Relaxed structures: Y2HfGeO7

A uniaxial stress strained Y2HfGeO7 along [010]. Positive strain is tensile. Indices refer to the conventional cell of the ordered crystal (Cm). The atoms and the rest of the lattice relaxed, so that the only stress is the imposed one.

Y2HfGeO7 (Cm), relaxed in PBEsol (VASP):
{"group": "Cm", "cell": {"a": 6.857, "b": 9.258, "c": 5.27, "beta": 101.19}, "sites": [["Ge", "2a", 0.2656, 0.5, 0.5905], ["Hf", "2a", 0.2562, 0, 0.4068], ["O", "2a", 0.0681, 0.5, 0.3105], ["O", "2a", 0.4059, 0, 0.7648], ["O", "2a", 0.4841, 0.5, 0.4662], ["O", "4b", 0.2442, 0.1765, 0.2007], ["O", "4b", 0.2659, 0.3428, 0.7817], ["Y", "4b", 0, 0.3055, 0.9982]]}

Y2HfGeO7 (Cm), -0.8% uniaxial strain along [010], relaxed in PBEsol (VASP):
{"group": "Cm", "cell": {"a": 6.87, "b": 9.185, "c": 5.28, "beta": 100.9}, "sites": [["Ge", "2a", 0.2651, 0.5, 0.5883], ["Hf", "2a", 0.2569, 0, 0.409], ["O", "2a", 0.0682, 0.5, 0.3105], ["O", "2a", 0.4056, 0, 0.7657], ["O", "2a", 0.4841, 0.5, 0.4653], ["O", "4b", 0.245, 0.1773, 0.2021], ["O", "4b", 0.265, 0.342, 0.7801], ["Y", "4b", 0.5, 0.1954, 0.9984]]}

Y2HfGeO7 (Cm), -0.8% uniaxial strain along [010], relaxed in PBE (CP2K):
{"group": "Cm", "cell": {"a": 6.949, "b": 9.316, "c": 5.329, "beta": 101.32}, "sites": [["Ge", "2a", 0.2676, 0.5, 0.59], ["Hf", "2a", 0.2546, 0, 0.4078], ["O", "2a", 0.0687, 0.5, 0.3111], ["O", "2a", 0.4039, 0, 0.7627], ["O", "2a", 0.4853, 0.5, 0.4648], ["O", "4b", 0.2436, 0.1746, 0.2006], ["O", "4b", 0.2662, 0.3426, 0.782], ["Y", "4b", 0, 0.3054, 0.9992]]}

Y2HfGeO7 (Cm), +0.8% uniaxial strain along [010], relaxed in PBEsol (VASP):
{"group": "Cm", "cell": {"a": 6.844, "b": 9.333, "c": 5.259, "beta": 101.48}, "sites": [["Ge", "2a", 0.2661, 0.5, 0.5926], ["Hf", "2a", 0.2554, 0, 0.4045], ["O", "2a", 0.068, 0.5, 0.3105], ["O", "2a", 0.4062, 0, 0.7639], ["O", "2a", 0.4841, 0.5, 0.4671], ["O", "4b", 0.2433, 0.1758, 0.1994], ["O", "4b", 0.2667, 0.3436, 0.7833], ["Y", "4b", 0, 0.3065, 0.998]]}

Y2HfGeO7 (Cm), +0.8% uniaxial strain along [010], relaxed in PBE (CP2K):
{"group": "Cm", "cell": {"a": 6.922, "b": 9.467, "c": 5.305, "beta": 101.85}, "sites": [["Ge", "2a", 0.2686, 0.5, 0.594], ["Hf", "2a", 0.2533, 0, 0.4036], ["O", "2a", 0.0684, 0.5, 0.3109], ["O", "2a", 0.4045, 0, 0.7611], ["O", "2a", 0.4854, 0.5, 0.4667], ["O", "4b", 0.2421, 0.1733, 0.1981], ["O", "4b", 0.2677, 0.3441, 0.7849], ["Y", "4b", 0.0001, 0.3072, 0.9989]]}

Y2HfGeO7 (Cm), +1.6% uniaxial strain along [010], relaxed in PBEsol (VASP):
{"group": "Cm", "cell": {"a": 6.831, "b": 9.407, "c": 5.247, "beta": 101.77}, "sites": [["Ge", "2a", 0.2665, 0.5, 0.5947], ["Hf", "2a", 0.2546, 0, 0.4022], ["O", "2a", 0.0679, 0.5, 0.3104], ["O", "2a", 0.4066, 0, 0.7631], ["O", "2a", 0.484, 0.5, 0.4679], ["O", "4b", 0.2425, 0.1752, 0.1981], ["O", "4b", 0.2676, 0.3443, 0.7848], ["Y", "4b", 0.0001, 0.3073, 0.9979]]}

Y2HfGeO7 (Cm), +1.6% uniaxial strain along [010], relaxed in PBE (CP2K):
{"group": "Cm", "cell": {"a": 6.909, "b": 9.542, "c": 5.292, "beta": 102.13}, "sites": [["Ge", "2a", 0.2691, 0.5, 0.5961], ["Hf", "2a", 0.2525, 0, 0.4012], ["O", "2a", 0.0682, 0.5, 0.3107], ["O", "2a", 0.4047, 0, 0.7603], ["O", "2a", 0.4851, 0.5, 0.467], ["O", "4b", 0.2414, 0.1728, 0.197], ["O", "4b", 0.2686, 0.3449, 0.7866], ["Y", "4b", 0.0003, 0.308, 0.9988]]}

Y2HfGeO7 (Cm), +1.6% uniaxial strain along [010], other dimensions held, relaxed in PBEsol (VASP):
{"group": "Cm", "cell": {"a": 6.857, "b": 9.407, "c": 5.27, "beta": 101.19}, "sites": [["Ge", "2a", 0.2661, 0.5, 0.5941], ["Hf", "2a", 0.2553, 0, 0.4038], ["O", "2a", 0.0689, 0.5, 0.3116], ["O", "2a", 0.4065, 0, 0.7629], ["O", "2a", 0.4849, 0.5, 0.4695], ["O", "4b", 0.2417, 0.1743, 0.1971], ["O", "4b", 0.2674, 0.3443, 0.7846], ["Y", "4b", 0.5, 0.1931, 0.9974]]}

Y2HfGeO7 (Cm), +1.6% uniaxial strain along [010], other dimensions held, relaxed in PBE (CP2K):
{"group": "Cm", "cell": {"a": 6.936, "b": 9.542, "c": 5.318, "beta": 101.59}, "sites": [["Ge", "2a", 0.2686, 0.5, 0.5952], ["Hf", "2a", 0.2531, 0, 0.4029], ["O", "2a", 0.0692, 0.5, 0.3118], ["O", "2a", 0.4046, 0, 0.7602], ["O", "2a", 0.486, 0.5, 0.4685], ["O", "4b", 0.2408, 0.1721, 0.1962], ["O", "4b", 0.2683, 0.3448, 0.7862], ["Y", "4b", 0.0001, 0.3076, 0.9983]]}
